Ca2AsCl (P4/mmm)

The starting structure is a calculated one from the Alexandria database (agm003177300).

How was it computed?
Structure relaxed by r2SCAN in the program VASP. Relaxed separately: the hybrid HSE06 (VASP), PBEsol (VASP) and the machine-learned potential PET-MAD-S 1.6.

Computing times, on virtual CPUs of a shared Intel Xeon server
Method | k-points | One run
r2SCAN (VASP) | 9×9×7 | not given
r2SCAN (GPAW) | 9×9×7 | 1.9 min on 2 CPUs
PBEsol (VASP) | 9×9×7 | not given
rSCAN (VASP) | 9×9×7 | not given
MS0 (VASP) | 9×9×7 | not given
HSE06 (VASP) | 8×8×6 | not given
r2SCAN0 (VASP) | 4×4×3 | not given
PET-MAD-S 1.6 | n/a | under 1 s on 1 CPU
One run is the wall time to compute the 4-atom cell from scratch, at fixed geometry with those k-points, plus any analysis of its bands, orbitals and charges, which differs between methods. HSE06 (VASP) takes its exact exchange from every second k-point along each axis. Semilocal runs correct the energies, forces and stresses of r2SCAN0 (VASP) for a coarse k-mesh, and a single run's time leaves them out.

Where are the atoms?
The crystal is tetragonal, P4/mmm (No. 123), with a = 4.226 Å, c = 5.752 Å. Its sites are Cl 1c (1/2, 1/2, 0); Ca 1a (0, 0, 0), 1d (1/2, 1/2, 1/2); As 1b (0, 0, 1/2).

What does the calculation predict?
Band gap (eV): r2SCAN gives 0.37, HSE06 gives 0.90, PBEsol gives 0.00
Formation energy (eV/atom): r2SCAN gives −1.882, HSE06 gives −1.745, PBEsol gives −1.651, PET-MAD-S 1.6 gives −1.899
Volume per atom (Å³): r2SCAN gives 25.68, HSE06 gives 25.87, PBEsol gives 24.80, PET-MAD-S 1.6 gives 25.77
Bulk modulus (GPa): PBEsol gives 45, PET-MAD-S 1.6 gives 44
Harmonic-mean electron mass (m_e): r2SCAN gives 0.210
Harmonic-mean hole mass (m_e): r2SCAN gives 0.20
Shear modulus (GPa): PBEsol gives 30, PET-MAD-S 1.6 gives 34
Debye temperature from elasticity (K): PBEsol gives 347, PET-MAD-S 1.6 gives 369

In r2SCAN the gap is direct; the valence edge is mainly As p; the conduction edge is mainly Ca d. r2SCAN0 typically makes a semiconductor's gap 0.7 eV too wide. The hybrid r2SCAN0 in the program VASP disagrees on the band gap, giving 1.68 eV.

What is known of its stability?
At 0 K, r2SCAN finds no imaginary vibration at the zone centre.